Relaxed structures: AgAlO2

In AgAlO2, every Al atom was replaced by Sc or In. Each began in the structure of AgAlO2, and the atoms and the lattice relaxed within its symmetry.

AgScO2 (P63/mmc), relaxed in vdW-DF3-opt2 (Quantum ESPRESSO):
{"group": "P6_3/mmc", "cell": {"a": 3.203, "c": 12.414}, "sites": [["Ag", "2c", "1/3", "2/3", 0.25], ["O", "4f", "1/3", "2/3", 0.0826], ["Sc", "2a", 0, 0, 0]]}

AgInO2 (P63/mmc), relaxed in PBEsol (Quantum ESPRESSO):
{"group": "P6_3/mmc", "cell": {"a": 3.275, "c": 12.554}, "sites": [["Ag", "2c", "1/3", "2/3", 0.25], ["In", "2a", 0, 0, 0], ["O", "4f", "1/3", "2/3", 0.0854]]}

AgInO2 (P63/mmc), relaxed in vdW-DF3-opt2 (Quantum ESPRESSO):
{"group": "P6_3/mmc", "cell": {"a": 3.295, "c": 12.665}, "sites": [["Ag", "2c", "1/3", "2/3", 0.25], ["In", "2a", 0, 0, 0], ["O", "4f", "1/3", "2/3", 0.0853]]}
